Au3Cu2 (P-3m1)

The starting structure is a calculated one from the Alexandria database (agm003193293).

Structure relaxed by r2SCAN in the program VASP. Also run on that structure: the hybrid HSE06 (VASP). Relaxed separately: PBEsol (Quantum ESPRESSO) and the machine-learned potential MACE-MPA-0.

Computing times, on virtual CPUs of a shared Intel Xeon server
Method | k-points | One run
r2SCAN (VASP) | 9×9×7 | not given
r2SCAN (GPAW) | 9×9×7 | 77 s on 6 CPUs
PBEsol (Quantum ESPRESSO) | 9×9×7 | not given
MS2 (VASP) | 9×9×7 | not given
HSE06 (VASP) | 8×8×6 | not given
HSEsol (VASP) | 8×8×6 | not given
MACE-MPA-0 | n/a | under 1 s on 1 CPU
One run is the wall time to compute the 5-atom cell from scratch, at fixed geometry with those k-points, plus any analysis of its bands, orbitals and charges, which differs between methods. HSE06 (VASP) takes its exact exchange from every second k-point along each axis. HSEsol (VASP) takes its exact exchange from every second k-point along each axis.

A machine-learned potential finds that this structure, once disturbed, distorts and gains at least 9 meV per atom. HSE06 tends to make a metal's bands too wide and its moments too large, so a GGA is often nearer to measurement. The density of states is a broadened average over interpolated bands, and can be 20% or more from the value at the Fermi level itself.

data_Au3Cu2
_symmetry_space_group_name_H-M 'P-3m1'
_symmetry_Int_Tables_number 164
_cell_length_a 4.255
_cell_length_b 4.255
_cell_length_c 5.235
_cell_angle_alpha 90
_cell_angle_beta 90
_cell_angle_gamma 120
loop_
_atom_site_label
_atom_site_fract_x
_atom_site_fract_y
_atom_site_fract_z
Cu1 0.3333 0.6667 0.1572
Au1 0 0 0
Au2 0.6667 0.3333 0.3479

Property | Method and value
Formation energy (eV/atom) | r2SCAN gives 0.024, PBEsol gives 0.064, MACE-MPA-0 gives 0.042
Volume per atom (Å³) | r2SCAN gives 16.41, PBEsol gives 15.96, MACE-MPA-0 gives 17.05
Density of states at E_F (states/eV per atom) | r2SCAN gives 0.31, HSE06 gives 0.23, PBEsol gives 0.33
Highest phonon at Γ (cm⁻¹) | MACE-MPA-0 gives 183

It has no band gap in r2SCAN. It has none in HSE06 or HSEsol either.

At 0 K, local-orbital PBEsol in the program SIESTA finds no imaginary vibration at the zone centre, though MACE-MPA-0 finds almost no stiffness against one strain. In r2SCAN it is unstable against its elements.